Relaxed structures: Ta5W3

In Ta5W3, every W atom was replaced by Ti or Nb. Each began in the structure of Ta5W3, and the atoms and the lattice relaxed within its symmetry.

Ta5W3 (Im-3m), relaxed in optB86b-vdW (VASP):
{"group": "Im-3m", "cell": {"a": 6.487}, "sites": [["Ta", "2a", 0, 0, 0], ["Ta", "8c", 0.25, 0.25, 0.25], ["W", "6b", 0, 0, 0.5]]}

Ta5W3 (Im-3m), relaxed in r2SCAN-L (VASP):
{"group": "Im-3m", "cell": {"a": 6.516}, "sites": [["Ta", "2a", 0, 0, 0], ["Ta", "8c", 0.25, 0.25, 0.25], ["W", "6b", 0, 0, 0.5]]}

Ta5W3 (Im-3m), relaxed in r2SCAN+D3(BJ)+SOC (our DFT code):
{"group": "Im-3m", "cell": {"a": 6.464}, "sites": [["Ta", "2a", 0, 0, 0], ["Ta", "8c", 0.25, 0.25, 0.25], ["W", "6b", 0, 0, 0.5]]}

Ta5W3 (Im-3m), relaxed in rev-vdW-DF2 (CP2K):
{"group": "Im-3m", "cell": {"a": 6.486}, "sites": [["Ta", "2a", 0, 0, 0], ["Ta", "8c", 0.25, 0.25, 0.25], ["W", "6b", 0, 0, 0.5]]}

Ta5Ti3 (Im-3m), relaxed in PBEsol (our DFT code):
{"group": "Im-3m", "cell": {"a": 6.492}, "sites": [["Ta", "2a", 0, 0, 0], ["Ta", "8c", 0.25, 0.25, 0.25], ["Ti", "6b", 0, 0, 0.5]]}

Ta5Ti3 (Im-3m), relaxed in optB86b-vdW (VASP):
{"group": "Im-3m", "cell": {"a": 6.524}, "sites": [["Ta", "2a", 0, 0, 0], ["Ta", "8c", 0.25, 0.25, 0.25], ["Ti", "6b", 0, 0, 0.5]]}

Ta5Ti3 (Im-3m), relaxed in r2SCAN-L (VASP):
{"group": "Im-3m", "cell": {"a": 6.569}, "sites": [["Ta", "2a", 0, 0, 0], ["Ta", "8c", 0.25, 0.25, 0.25], ["Ti", "6b", 0, 0, 0.5]]}

Ta5Ti3 (Im-3m), relaxed in r2SCAN+D3(BJ)+SOC (our DFT code):
{"group": "Im-3m", "cell": {"a": 6.513}, "sites": [["Ta", "2a", 0, 0, 0], ["Ta", "8c", 0.25, 0.25, 0.25], ["Ti", "6b", 0, 0, 0.5]]}

Ta5Ti3 (Im-3m), relaxed in HSE06 (our DFT code):
{"group": "Im-3m", "cell": {"a": 6.557}, "sites": [["Ta", "2a", 0, 0, 0], ["Ta", "8c", 0.25, 0.25, 0.25], ["Ti", "6b", 0, 0, 0.5]]}

Ta5Nb3 (Im-3m), relaxed in PBEsol (our DFT code):
{"group": "Im-3m", "cell": {"a": 6.554}, "sites": [["Nb", "6b", 0, 0, 0.5], ["Ta", "2a", 0, 0, 0], ["Ta", "8c", 0.25, 0.25, 0.25]]}

Ta5Nb3 (Im-3m), relaxed in optB86b-vdW (VASP):
{"group": "Im-3m", "cell": {"a": 6.587}, "sites": [["Nb", "6b", 0, 0, 0.5], ["Ta", "2a", 0, 0, 0], ["Ta", "8c", 0.25, 0.25, 0.25]]}

Ta5Nb3 (Im-3m), relaxed in r2SCAN-L (VASP):
{"group": "Im-3m", "cell": {"a": 6.628}, "sites": [["Nb", "6b", 0, 0, 0.5], ["Ta", "2a", 0, 0, 0], ["Ta", "8c", 0.25, 0.25, 0.25]]}

Ta5Nb3 (Im-3m), relaxed in r2SCAN+D3(BJ)+SOC (our DFT code):
{"group": "Im-3m", "cell": {"a": 6.576}, "sites": [["Nb", "6b", 0, 0, 0.5], ["Ta", "2a", 0, 0, 0], ["Ta", "8c", 0.25, 0.25, 0.25]]}

Ta5Nb3 (Im-3m), relaxed in HSE06 (our DFT code):
{"group": "Im-3m", "cell": {"a": 6.605}, "sites": [["Nb", "6b", 0, 0, 0.5], ["Ta", "2a", 0, 0, 0], ["Ta", "8c", 0.25, 0.25, 0.25]]}

Ta5Nb3 (Im-3m), relaxed in rev-vdW-DF2 (CP2K):
{"group": "Im-3m", "cell": {"a": 6.594}, "sites": [["Nb", "6b", 0, 0, 0.5], ["Ta", "2a", 0, 0, 0], ["Ta", "8c", 0.25, 0.25, 0.25]]}

Ta5Ti3 (Im-3m), held on the lattice of Ta5W3, relaxed in r2SCAN (our DFT code):
{"group": "Im-3m", "cell": {"a": 6.49}, "sites": [["Ta", "2a", 0, 0, 0], ["Ta", "8c", 0.25, 0.25, 0.25], ["Ti", "6b", 0, 0, 0.5]]}

Ta5Ti3 (Im-3m), held on the lattice of Ta5W3, relaxed in PBEsol (our DFT code):
{"group": "Im-3m", "cell": {"a": 6.452}, "sites": [["Ta", "2a", 0, 0, 0], ["Ta", "8c", 0.25, 0.25, 0.25], ["Ti", "6b", 0, 0, 0.5]]}

Ta5Ti3 (Im-3m), held on the lattice of Ta5W3, relaxed in optB86b-vdW (VASP):
{"group": "Im-3m", "cell": {"a": 6.487}, "sites": [["Ta", "2a", 0, 0, 0], ["Ta", "8c", 0.25, 0.25, 0.25], ["Ti", "6b", 0, 0, 0.5]]}

Ta5Ti3 (Im-3m), held on the lattice of Ta5W3, relaxed in r2SCAN-L (VASP):
{"group": "Im-3m", "cell": {"a": 6.516}, "sites": [["Ta", "2a", 0, 0, 0], ["Ta", "8c", 0.25, 0.25, 0.25], ["Ti", "6b", 0, 0, 0.5]]}

Ta5Ti3 (Im-3m), held on the lattice of Ta5W3, relaxed in r2SCAN+D3(BJ)+SOC (our DFT code):
{"group": "Im-3m", "cell": {"a": 6.464}, "sites": [["Ta", "2a", 0, 0, 0], ["Ta", "8c", 0.25, 0.25, 0.25], ["Ti", "6b", 0, 0, 0.5]]}

Ta5Ti3 (Im-3m), held on the lattice of Ta5W3, relaxed in HSE06 (our DFT code):
{"group": "Im-3m", "cell": {"a": 6.49}, "sites": [["Ta", "2a", 0, 0, 0], ["Ta", "8c", 0.25, 0.25, 0.25], ["Ti", "6b", 0, 0, 0.5]]}
